Relaxed structures: K2CuC2O6

Hydrostatic pressure was applied to K2CuC2O6. The atoms and the lattice relaxed at each pressure.

K2CuC2O6 (Fdd2), spin-polarized, relaxed in r2SCAN:
{"group": "Fdd2", "cell": {"a": 11.367, "b": 17.72, "c": 6.116}, "sites": [["C", "16b", 0.0816, 0.3731, 0.9912], ["Cu", "8a", 0, 0, 0.6938], ["K", "16b", 0.0801, 0.2997, 0.5008], ["O", "16b", 0.0616, 0.4108, 0.8211], ["O", "16b", 0.0815, 0.4043, 0.1842], ["O", "16b", 0.0999, 0.3003, 0.9856]]}

K2CuC2O6 (Fdd2), spin-polarized, relaxed in PBEsol:
{"group": "Fdd2", "cell": {"a": 11.394, "b": 17.604, "c": 6.173}, "sites": [["C", "16b", 0.08, 0.3717, 0.9908], ["Cu", "8a", 0, 0, 0.6914], ["K", "16b", 0.082, 0.3, 0.5028], ["O", "16b", 0.0616, 0.4097, 0.821], ["O", "16b", 0.0776, 0.4027, 0.183], ["O", "16b", 0.099, 0.2982, 0.9864]]}

K2CuC2O6 (Fdd2), spin-polarized, relaxed in r2SCAN+D3(BJ):
{"group": "Fdd2", "cell": {"a": 11.268, "b": 17.769, "c": 6.001}, "sites": [["C", "16b", 0.0821, 0.1263, 0.5088], ["Cu", "8a", 0, 0, 0.3029], ["K", "16b", 0.0802, 0.2012, 0.0015], ["O", "16b", 0.0621, 0.0891, 0.6826], ["O", "16b", 0.0832, 0.0948, 0.3128], ["O", "16b", 0.0995, 0.1991, 0.513]]}

K2CuC2O6 (Fdd2), spin-polarized, relaxed in HSE06:
{"group": "Fdd2", "cell": {"a": 11.593, "b": 17.522, "c": 6.283}, "sites": [["C", "16b", 0.0799, 0.3718, 0.9912], ["Cu", "8a", 0, 0, 0.69], ["K", "16b", 0.0792, 0.3013, 0.5054], ["O", "16b", 0.0587, 0.4102, 0.8277], ["O", "16b", 0.078, 0.4023, 0.179], ["O", "16b", 0.1011, 0.2989, 0.9816]]}

K2CuC2O6 (Fdd2), at 3 GPa, spin-polarized, relaxed in r2SCAN:
{"group": "Fdd2", "cell": {"a": 11.05, "b": 17.832, "c": 5.752}, "sites": [["C", "16b", 0.0831, 0.125, 0.5092], ["Cu", "8a", 0, 0, 0.2953], ["K", "16b", 0.0803, 0.2029, 0.0052], ["O", "16b", 0.063, 0.0884, 0.6909], ["O", "16b", 0.0865, 0.0931, 0.3058], ["O", "16b", 0.0984, 0.1977, 0.5116]]}

K2CuC2O6 (Fdd2), at 3 GPa, spin-polarized, relaxed in PBEsol:
{"group": "Fdd2", "cell": {"a": 11.0, "b": 17.772, "c": 5.789}, "sites": [["C", "16b", 0.0822, 0.374, 0.9906], ["Cu", "8a", 0, 0, 0.7022], ["K", "16b", 0.0817, 0.2974, 0.496], ["O", "16b", 0.0639, 0.4108, 0.8086], ["O", "16b", 0.0841, 0.4058, 0.1937], ["O", "16b", 0.0971, 0.3007, 0.9896]]}

K2CuC2O6 (Fdd2), at 3 GPa, spin-polarized, relaxed in r2SCAN+D3(BJ):
{"group": "Fdd2", "cell": {"a": 10.98, "b": 17.841, "c": 5.676}, "sites": [["C", "16b", 0.0834, 0.3754, 0.9907], ["Cu", "8a", 0, 0, 0.7073], ["K", "16b", 0.0803, 0.2966, 0.494], ["O", "16b", 0.0631, 0.4119, 0.8065], ["O", "16b", 0.0875, 0.4073, 0.1965], ["O", "16b", 0.098, 0.3026, 0.9884]]}

K2CuC2O6 (Fdd2), at 3 GPa, spin-polarized, relaxed in HSE06:
{"group": "Fdd2", "cell": {"a": 11.212, "b": 17.69, "c": 5.885}, "sites": [["C", "16b", 0.082, 0.374, 0.9912], ["Cu", "8a", 0, 0, 0.7012], ["K", "16b", 0.0796, 0.2983, 0.4972], ["O", "16b", 0.0611, 0.4112, 0.8153], ["O", "16b", 0.0843, 0.4056, 0.1895], ["O", "16b", 0.0993, 0.3014, 0.9859]]}

K2CuC2O6 (Fdd2), at 6 GPa, spin-polarized, relaxed in r2SCAN:
{"group": "Fdd2", "cell": {"a": 10.841, "b": 17.844, "c": 5.531}, "sites": [["C", "16b", 0.0838, 0.3761, 0.9902], ["Cu", "8a", 0, 0, 0.7123], ["K", "16b", 0.0802, 0.2957, 0.4926], ["O", "16b", 0.0634, 0.4125, 0.8013], ["O", "16b", 0.0892, 0.408, 0.2011], ["O", "16b", 0.0972, 0.3033, 0.9884]]}

K2CuC2O6 (Fdd2), at 6 GPa, spin-polarized, relaxed in PBEsol:
{"group": "Fdd2", "cell": {"a": 10.755, "b": 17.814, "c": 5.547}, "sites": [["C", "16b", 0.0832, 0.1247, 0.51], ["Cu", "8a", 0, 0, 0.2897], ["K", "16b", 0.0815, 0.204, 0.0065], ["O", "16b", 0.0648, 0.0881, 0.6999], ["O", "16b", 0.0875, 0.0928, 0.2987], ["O", "16b", 0.0958, 0.1979, 0.5103]]}

K2CuC2O6 (Fdd2), at 6 GPa, spin-polarized, relaxed in r2SCAN+D3(BJ):
{"group": "Fdd2", "cell": {"a": 10.776, "b": 17.841, "c": 5.473}, "sites": [["C", "16b", 0.0839, 0.1237, 0.51], ["Cu", "8a", 0, 0, 0.2854], ["K", "16b", 0.0802, 0.2047, 0.0078], ["O", "16b", 0.0635, 0.0873, 0.7008], ["O", "16b", 0.0899, 0.0918, 0.297], ["O", "16b", 0.0968, 0.1965, 0.5119]]}

K2CuC2O6 (Fdd2), at 6 GPa, spin-polarized, relaxed in HSE06:
{"group": "Fdd2", "cell": {"a": 10.97, "b": 17.733, "c": 5.631}, "sites": [["C", "16b", 0.083, 0.3754, 0.9908], ["Cu", "8a", 0, 0, 0.7093], ["K", "16b", 0.0796, 0.2966, 0.494], ["O", "16b", 0.0619, 0.4121, 0.8067], ["O", "16b", 0.0878, 0.4072, 0.1969], ["O", "16b", 0.0981, 0.3027, 0.9867]]}

K2CuC2O6 (Fdd2), at 9 GPa, spin-polarized, relaxed in r2SCAN:
{"group": "Fdd2", "cell": {"a": 10.669, "b": 17.828, "c": 5.379}, "sites": [["C", "16b", 0.0841, 0.1232, 0.5103], ["Cu", "8a", 0, 0, 0.2818], ["K", "16b", 0.0801, 0.2052, 0.0085], ["O", "16b", 0.0638, 0.0869, 0.7044], ["O", "16b", 0.091, 0.0914, 0.2939], ["O", "16b", 0.0962, 0.1961, 0.5122]]}

K2CuC2O6 (Fdd2), at 9 GPa, spin-polarized, relaxed in PBEsol:
{"group": "Fdd2", "cell": {"a": 10.57, "b": 17.81, "c": 5.382}, "sites": [["C", "16b", 0.0837, 0.3762, 0.9894], ["Cu", "8a", 0, 0, 0.7164], ["K", "16b", 0.0813, 0.2951, 0.4923], ["O", "16b", 0.0652, 0.4127, 0.794], ["O", "16b", 0.0896, 0.408, 0.2068], ["O", "16b", 0.0947, 0.3029, 0.989]]}

K2CuC2O6 (Fdd2), at 9 GPa, spin-polarized, relaxed in r2SCAN+D3(BJ):
{"group": "Fdd2", "cell": {"a": 10.611, "b": 17.819, "c": 5.332}, "sites": [["C", "16b", 0.0842, 0.123, 0.5105], ["Cu", "8a", 0, 0, 0.2798], ["K", "16b", 0.08, 0.2055, 0.0088], ["O", "16b", 0.0637, 0.0866, 0.7063], ["O", "16b", 0.0916, 0.0912, 0.2922], ["O", "16b", 0.0958, 0.1959, 0.5125]]}

K2CuC2O6 (Fdd2), at 9 GPa, spin-polarized, relaxed in HSE06:
{"group": "Fdd2", "cell": {"a": 10.784, "b": 17.731, "c": 5.455}, "sites": [["C", "16b", 0.0835, 0.3763, 0.9902], ["Cu", "8a", 0, 0, 0.7156], ["K", "16b", 0.0794, 0.2955, 0.4923], ["O", "16b", 0.0623, 0.413, 0.8004], ["O", "16b", 0.0901, 0.4081, 0.2025], ["O", "16b", 0.097, 0.3035, 0.9865]]}
